Relaxed structures: MgSn5O6

Biaxial strain was applied to MgSn5O6 in the (001) plane. Positive strain is tensile. Indices refer to the conventional cell of the ordered crystal (P4mm). The atoms and the rest of the lattice relaxed, so that the only stress is the imposed one.

MgSn5O6 (P4mm), -1.5% biaxial strain in the (001) plane, relaxed in r2SCAN+D3(BJ) (VASP):
{"group": "P4mm", "cell": {"a": 3.763, "c": 14.427}, "sites": [["Mg", "1b", 0.5, 0.5, 0.2972], ["O", "2c", 0, 0.5, 0.3317], ["O", "2c", 0, 0.5, 0.6638], ["O", "2c", 0, 0.5, 0.9966], ["Sn", "1a", 0, 0, 0.0752], ["Sn", "1a", 0, 0, 0.4084], ["Sn", "1a", 0, 0, 0.7417], ["Sn", "1b", 0.5, 0.5, 0.5803], ["Sn", "1b", 0.5, 0.5, 0.9128]]}

MgSn5O6 (P4mm), -1.5% biaxial strain in the (001) plane, relaxed in PBE+D3(BJ) (VASP):
{"group": "P4mm", "cell": {"a": 3.806, "c": 14.155}, "sites": [["Mg", "1b", 0.5, 0.5, 0.2933], ["O", "2c", 0, 0.5, 0.0008], ["O", "2c", 0, 0.5, 0.3269], ["O", "2c", 0, 0.5, 0.6631], ["Sn", "1a", 0, 0, 0.082], ["Sn", "1a", 0, 0, 0.4064], ["Sn", "1a", 0, 0, 0.7436], ["Sn", "1b", 0.5, 0.5, 0.5779], ["Sn", "1b", 0.5, 0.5, 0.9151]]}

MgSn5O6 (P4mm), -0.75% biaxial strain in the (001) plane, relaxed in r2SCAN+D3(BJ) (VASP):
{"group": "P4mm", "cell": {"a": 3.791, "c": 14.326}, "sites": [["Mg", "1b", 0.5, 0.5, 0.2982], ["O", "2c", 0, 0.5, 0.3312], ["O", "2c", 0, 0.5, 0.6635], ["O", "2c", 0, 0.5, 0.997], ["Sn", "1a", 0, 0, 0.0756], ["Sn", "1a", 0, 0, 0.4078], ["Sn", "1a", 0, 0, 0.7414], ["Sn", "1b", 0.5, 0.5, 0.5803], ["Sn", "1b", 0.5, 0.5, 0.9134]]}

MgSn5O6 (P4mm), -0.75% biaxial strain in the (001) plane, relaxed in PBE+D3(BJ) (VASP):
{"group": "P4mm", "cell": {"a": 3.835, "c": 14.051}, "sites": [["Mg", "1b", 0.5, 0.5, 0.2943], ["O", "2c", 0, 0.5, 0.0011], ["O", "2c", 0, 0.5, 0.3263], ["O", "2c", 0, 0.5, 0.6628], ["Sn", "1a", 0, 0, 0.0824], ["Sn", "1a", 0, 0, 0.4058], ["Sn", "1a", 0, 0, 0.7434], ["Sn", "1b", 0.5, 0.5, 0.5779], ["Sn", "1b", 0.5, 0.5, 0.9157]]}

MgSn5O6 (P4mm), +0.75% biaxial strain in the (001) plane, relaxed in r2SCAN+D3(BJ) (VASP):
{"group": "P4mm", "cell": {"a": 3.849, "c": 14.134}, "sites": [["Mg", "1b", 0.5, 0.5, 0.3003], ["O", "2c", 0, 0.5, 0.3304], ["O", "2c", 0, 0.5, 0.6629], ["O", "2c", 0, 0.5, 0.9973], ["Sn", "1a", 0, 0, 0.0761], ["Sn", "1a", 0, 0, 0.4068], ["Sn", "1a", 0, 0, 0.7409], ["Sn", "1b", 0.5, 0.5, 0.5804], ["Sn", "1b", 0.5, 0.5, 0.9143]]}

MgSn5O6 (P4mm), +0.75% biaxial strain in the (001) plane, relaxed in PBE+D3(BJ) (VASP):
{"group": "P4mm", "cell": {"a": 3.893, "c": 13.834}, "sites": [["Mg", "1b", 0.5, 0.5, 0.2962], ["O", "2c", 0, 0.5, 0.0019], ["O", "2c", 0, 0.5, 0.325], ["O", "2c", 0, 0.5, 0.6621], ["Sn", "1a", 0, 0, 0.0835], ["Sn", "1a", 0, 0, 0.4044], ["Sn", "1a", 0, 0, 0.743], ["Sn", "1b", 0.5, 0.5, 0.5779], ["Sn", "1b", 0.5, 0.5, 0.917]]}

MgSn5O6 (P4mm), +1.5% biaxial strain in the (001) plane, relaxed in PBE+D3(BJ) (VASP):
{"group": "P4mm", "cell": {"a": 3.922, "c": 13.719}, "sites": [["Mg", "1b", 0.5, 0.5, 0.297], ["O", "2c", 0, 0.5, 0.0024], ["O", "2c", 0, 0.5, 0.3242], ["O", "2c", 0, 0.5, 0.6617], ["Sn", "1a", 0, 0, 0.0842], ["Sn", "1a", 0, 0, 0.4037], ["Sn", "1a", 0, 0, 0.7428], ["Sn", "1b", 0.5, 0.5, 0.5778], ["Sn", "1b", 0.5, 0.5, 0.9178]]}

MgSn5O6 (P4mm), +1.5% biaxial strain in the (001) plane, other dimensions held, relaxed in r2SCAN+D3(BJ) (VASP):
{"group": "P4mm", "cell": {"a": 3.877, "c": 14.227}, "sites": [["Mg", "1b", 0.5, 0.5, 0.3032], ["O", "2c", 0, 0.5, 0.3316], ["O", "2c", 0, 0.5, 0.6626], ["O", "2c", 0, 0.5, 0.9961], ["Sn", "1a", 0, 0, 0.0739], ["Sn", "1a", 0, 0, 0.407], ["Sn", "1a", 0, 0, 0.7396], ["Sn", "1b", 0.5, 0.5, 0.5813], ["Sn", "1b", 0.5, 0.5, 0.9143]]}

MgSn5O6 (P4mm), +1.5% biaxial strain in the (001) plane, other dimensions held, relaxed in PBE+D3(BJ) (VASP):
{"group": "P4mm", "cell": {"a": 3.922, "c": 13.946}, "sites": [["Mg", "1b", 0.5, 0.5, 0.299], ["O", "2c", 0, 0.5, 0.0008], ["O", "2c", 0, 0.5, 0.3262], ["O", "2c", 0, 0.5, 0.6618], ["Sn", "1a", 0, 0, 0.0813], ["Sn", "1a", 0, 0, 0.4044], ["Sn", "1a", 0, 0, 0.7416], ["Sn", "1b", 0.5, 0.5, 0.5789], ["Sn", "1b", 0.5, 0.5, 0.9173]]}
